Tetragonal HfVW from first principles

HfVW was modelled from TiVW (P4/nmm) by replacing Ti by Hf.

Method
PBEsol: plane-wave DFT, gave the structure
HSE06: hybrid DFT, relaxed for itself

Computing times, on virtual CPUs of a shared AMD EPYC server
Method | k-points | One run
PBEsol | 13×13×4 | 46 s on 1 CPU
r2SCAN | 13×13×4 | 56 s on 1 CPU
HSE06 | 11×11×3 | 87 s on 6 CPUs
PBEsol+DMFT (w2dynamics) | 14×14×4 | not given
One run is the wall time to compute the 6-atom cell from scratch, at fixed geometry with those k-points, plus any analysis of its bands, orbitals and charges, which differs between methods. DMFT's k-points and times are for primitive cells, which can have fewer atoms, and one run covers its bands and all the iterations of its loop.

The plasma energy is the unscreened one, from the bands' slopes on the Fermi surface, which was sampled on a fine grid of its own, and not on the k-mesh. It is not the plasmon's energy, which is shifted by transitions between bands. Among metals that have been measured, Drude fits to optical data mostly come within 10% of such values for simple and noble metals. They are up to about 40% lower for transition metals and their compounds, and lower still for strongly correlated ones. The mean over directions is a root mean square. Spin-orbit coupling can matter with Hf and W: in tests on metals with 5d elements, it lowered the plasma energy by 5% typically and 17% at most. The resistivity is only the part that phonons cause in a perfect, ordered crystal, by the Boltzmann equation with harmonic phonons and no thermal expansion. In tests, half of 74 compounds measured 1.1 to 2 times r2SCAN's value, or 1.2 to 2.1 times PBEsol's, in part from their defects. A quarter measured more, carbides often several times as much, and a few about a third less than was computed. Spin-orbit coupling is left out, and can matter with Hf or W: in tests with Ta, W, Re, Ir and Pt, leaving it out put the resistivity 4 to 36% low. With a mean free path under about 3 nm a real metal's resistivity begins to saturate. That is left out, and may be why PBEsol puts titanium's and vanadium's about 25% high. Vanadium's is 60% high in r2SCAN, which makes its coupling too strong. The mean over directions is the inverse of the mean conductivity, and is near a polycrystal's value. HSE06 tends to make a metal's bands too wide and its moments too large, so a GGA is often nearer to measurement.

Properties
Property | Method and value
Formation energy (eV/atom) | PBEsol gives 0.081, HSE06 gives 0.129
Volume per atom (Å³) | PBEsol gives 16.51, HSE06 gives 16.99
Resistivity from phonons at 300 K (mean over directions), in μΩ cm | PBEsol gives 39.3
Drude plasma energy (mean over directions), in eV | PBEsol gives 5.17

It has no band gap in PBEsol, and the states at the Fermi level are mainly V d, Hf d and W d. It has none in HSE06 either. Dynamical mean-field theory (PBEsol+DMFT in w2dynamics; U = 4.9 eV and J = 0.64 eV on V d) describes the paramagnet at 600 K. Such results depend on U and J. The paramagnet is a Fermi liquid. It has a mass enhancement of 1.1 and no large unscreened d moment.

Stability
At 0 K, PBEsol finds no imaginary vibration in a supercell of 192 atoms. In PBEsol it is unstable against its elements.

Structure
The crystal is tetragonal, P4/nmm (No. 129, origin choice 1), with a = 3.141 Å, c = 10.043 Å. Its sites are Hf 2c (1/2, 0, 0.1072); V 2c (1/2, 0, 0.4224); W 2c (0, 1/2, 0.2879).